Trigonal In2ZrF6 from first principles

The starting structure is a calculated one from the Alexandria database (agm002211198).

r2SCAN+rVV10: meta-GGA DFT (our DFT code), gave the structure
HSE06: hybrid DFT (our DFT code), at the r2SCAN+rVV10 geometry
rVV10: plane-wave DFT (our DFT code), relaxed for itself
r2SCANh: hybrid DFT (our DFT code), at the r2SCAN+rVV10 geometry

Computing times, on virtual CPUs of a shared AMD EPYC server
Method | k-points | One run
r2SCAN+rVV10 (our DFT code) | 5×5×5 | 23 s on 1 CPU
r2SCAN+rVV10 (VASP) | 5×5×5 | not given
rVV10 (our DFT code) | 5×5×5 | 17 s on 1 CPU
r2SCAN (GPAW) | 5×5×5 | not given
MS0 (VASP) | 5×5×5 | not given
HSE06 (our DFT code) | 3×3×3 | 24 s on 1 CPU
r2SCANh (our DFT code) | 3×3×3 | 33 s on 1 CPU
HSE06+BSE (VASP) | 5×5×6 | not given
One run is the wall time to compute the 9-atom cell from scratch, at fixed geometry with those k-points, plus any analysis of its bands, orbitals and charges, which differs between methods. The time of a method with +BSE in its name includes its semilocal bands and screening, but not the run whose gap it borrows.

r2SCANh is a global hybrid on r2SCAN.

data_In2ZrF6
_symmetry_space_group_name_H-M 'P-3m1'
_symmetry_Int_Tables_number 164
_cell_length_a 6.101
_cell_length_b 6.101
_cell_length_c 4.894
_cell_angle_alpha 90
_cell_angle_beta 90
_cell_angle_gamma 120
loop_
_atom_site_label
_atom_site_fract_x
_atom_site_fract_y
_atom_site_fract_z
F1 0.3146 0.1573 0.2339
Zr1 0 0 0
In1 0.3333 0.6667 0.433

Zr has 6 F at 2.02 Å; In has 3 F at 2.47 Å.

Property | Method and value
Band gap (eV) | r2SCAN+rVV10 gives 3.37, HSE06 gives 3.86, rVV10 gives 3.41, r2SCANh gives 3.95
Formation energy (eV/atom) | r2SCAN+rVV10 gives −3.045, rVV10 gives −2.964
Volume per atom (Å³) | r2SCAN+rVV10 gives 17.53, rVV10 gives 17.66
Bulk modulus (GPa) | rVV10 gives 21
Harmonic-mean electron mass (m_e) | r2SCAN+rVV10 gives 0.597, rVV10 gives 0.588
Harmonic-mean hole mass (m_e) | rVV10 gives 2.14
Shear modulus (GPa) | rVV10 gives 8

In r2SCAN+rVV10 the gap is indirect; the valence edge is mainly In s; the conduction edge is mainly In p. LDA in the program GPAW disagrees on the volume per atom, giving 16.21 Å³. Excitons were added by the Bethe-Salpeter equation (HSE06+BSE, in VASP), on PBEsol bands moved rigidly to the gap of HSE06. In tests, such excitons' binding energies lay up to 35% above those of published calculations. The ions are held still. In a polar crystal their screening weakens the real binding, at times severalfold if it is well under 1 eV. The equation's k-mesh and limited bands can put its refractive index 5% off, or 10% near the absorption edge. HSE06's gap is often 1 to 3 eV too narrow in a wide-gap crystal, and about 1 eV in a thin film, which puts the excitons too low by as much, and an index up to 15% too high. In HSE06+BSE, the lowest direct exciton's binding energy is 0.77 eV, the lowest bright exciton's energy is 3.58 eV and the mean refractive index at 589 nm is 2.22. The binding energy counts from the smallest direct gap, and that exciton is bright.

At 0 K, r2SCAN+rVV10 finds no imaginary vibration at the zone centre, though LDA in the program GPAW finds it unstable against strain.